Relaxed structures: CeHg

In CeHg, a fraction x of the Ce atoms was replaced by Sr. Every composition used one cell of 8 atoms with 4 of these sites, and the atoms and the lattice relaxed.

SrCeHg2 (P4/mmm), spin-polarized, relaxed in PBEsol (VASP):
{"group": "P4/mmm", "cell": {"a": 5.485, "c": 3.717}, "sites": [["Ce", "1c", 0.5, 0.5, 0], ["Hg", "2e", 0, 0.5, 0.5], ["Sr", "1a", 0, 0, 0]]}

SrCeHg2 (P4/mmm), spin-polarized, relaxed in r2SCAN (our DFT code):
{"group": "P4/mmm", "cell": {"a": 5.571, "c": 3.827}, "sites": [["Ce", "1c", 0.5, 0.5, 0], ["Hg", "2e", 0, 0.5, 0.5], ["Sr", "1a", 0, 0, 0]]}
